Trigonal ZrTiMo2Mg2C2 from first principles

ZrTiMo2Mg2C2 was derived from TiVInC (P63mc) by replacing V by Mo, then replacing In by Mg, then making a 1 + 1 superlattice of Ti and Zr (0001) planes.

r2SCAN: meta-GGA DFT (our DFT code), gave the structure
HSE06: hybrid DFT (our DFT code), at the r2SCAN geometry
PET-OMat-S: machine-learned potential, relaxed for itself
HSE12: hybrid DFT (our DFT code), at the r2SCAN geometry

Computing times, on virtual CPUs of a shared AMD EPYC server
Method | k-points | One run
r2SCAN (our DFT code) | 14×14×3 | 96 s on 1 CPU
r2SCAN (GPAW) | 14×14×3 | not given
r2SCAN (Quantum ESPRESSO) | 14×14×3 | not given
OFR2 (VASP) | 14×14×3 | not given
HSE06 (our DFT code) | 13×13×3 | 2.1 min on 8 CPUs
HSE12 (our DFT code) | 13×13×3 | 2.7 min on 8 CPUs
PET-OMat-S | n/a | under 1 s on 1 CPU
One run is the wall time to compute the 8-atom cell from scratch, at fixed geometry with those k-points, plus any analysis of its bands, orbitals and charges, which differs between methods.

The formation energy's elemental references include diamond-cubic C. HSE06 tends to make a metal's bands too wide and its moments too large, so a GGA is often nearer to measurement. HSE12 tends to make a metal's bands too wide and its moments too large, so a GGA is often nearer to measurement. HSE12 is a refit of the screened hybrid HSE06, with more exact exchange. The density of states is a broadened average over interpolated bands, and can be 20% or more from the value at the Fermi level itself.

Property | Method and value
Formation energy (eV/atom) | r2SCAN gives −0.293, PET-OMat-S gives −0.239
Volume per atom (Å³) | r2SCAN gives 15.64, PET-OMat-S gives 15.61
Bulk modulus (GPa) | PET-OMat-S gives 100
Density of states within 0.4 eV of E_F (states/eV per atom) | r2SCAN gives 0.66, HSE06 gives 0.53, HSE12 gives 0.48

It has no band gap in r2SCAN. It has none in HSE06 or HSE12 either.

At 0 K, PBEsol in our DFT code finds no imaginary vibration at the zone centre.

data_ZrTiMo2Mg2C2
_symmetry_space_group_name_H-M 'P3m1'
_symmetry_Int_Tables_number 156
_cell_length_a 3.113
_cell_length_b 3.113
_cell_length_c 14.91
_cell_angle_alpha 90
_cell_angle_beta 90
_cell_angle_gamma 120
loop_
_atom_site_label
_atom_site_fract_x
_atom_site_fract_y
_atom_site_fract_z
C1 0 0 0.4255
C2 0 0 0.9101
Zr1 0.3333 0.6667 0.0009
Ti1 0.6667 0.3333 0.4988
Mo1 0.3333 0.6667 0.3485
Mo2 0.6667 0.3333 0.8361
Mg1 0.3333 0.6667 0.6735
Mg2 0.6667 0.3333 0.1867